Computed properties of Ta3MoW2C3 (P3m1)

Ta3MoW2C3 was modelled from Ta3NbW2C3 (P3m1; itself made from Ta2C by substitution) by rearranging the Nb and W atoms into a pattern of space group P3m1, then replacing Nb by Mo.

How was it computed?
r2SCAN: meta-GGA DFT (our DFT code), gave the structure
PBEsol: plane-wave DFT (our DFT code), relaxed for itself
RPA@r2SCAN: random-phase approximation (VASP), at the r2SCAN geometry

Computing times, on virtual CPUs of a shared AMD EPYC server
Method | k-points | One run
r2SCAN (our DFT code) | 11×11×2 | 56 s on 1 CPU
PBEsol (our DFT code) | 11×11×2 | 35 s on 1 CPU
SCAN (VASP) | 11×11×2 | not given
HSE06 (our DFT code) | 10×10×2 | 93 s on 4 CPUs
RPA@r2SCAN (VASP) | n/a | not given
One run is the wall time to compute the 9-atom cell from scratch, at fixed geometry with those k-points, plus any analysis of its bands, orbitals and charges, which differs between methods. The RPA's time for a cell covers about twenty starts of its program, on the primitive cell and several k-meshes, which count as one run.

The formation energy's elemental references include diamond-cubic C. The RPA's numerical error is about 5 meV per atom in a crystal with a clear gap and 15 in one without, or at times three times that, so it doesn't resolve smaller differences. The density of states is a broadened average over interpolated bands, and can be 20% or more from the value at the Fermi level itself.

Where are the atoms?
The crystal is trigonal (P3m1). Its primitive cell in POSCAR format:
Ta3MoW2C3
1.0
3.0863 0 0
-1.5431 2.6728 0
0 0 14.2957
C W Ta Mo
3 2 3 1
Direct
0.3333 0.6667 0.9994
0.3333 0.6667 0.3335
0.3333 0.6667 0.6654
0 0 0.2524
0 0 0.5836
0.6667 0.3333 0.0865
0.6667 0.3333 0.4209
0 0 0.912
0.6667 0.3333 0.7464

What is known of its stability?
At 0 K, PBEsol finds no imaginary vibration at the zone centre.

What does the calculation predict?
Formation energy (eV/atom): r2SCAN gives −0.410, PBEsol gives −0.401, RPA@r2SCAN gives −0.395
Volume per atom (Å³): r2SCAN gives 13.10, PBEsol gives 12.92
Bulk modulus (GPa): r2SCAN gives 294, PBEsol gives 295
Density of states at E_F (states/eV per atom): r2SCAN gives 0.31, PBEsol gives 0.32

It has no band gap in r2SCAN, and the states at the Fermi level are mainly Ta d and W d. It has none in HSE06 either.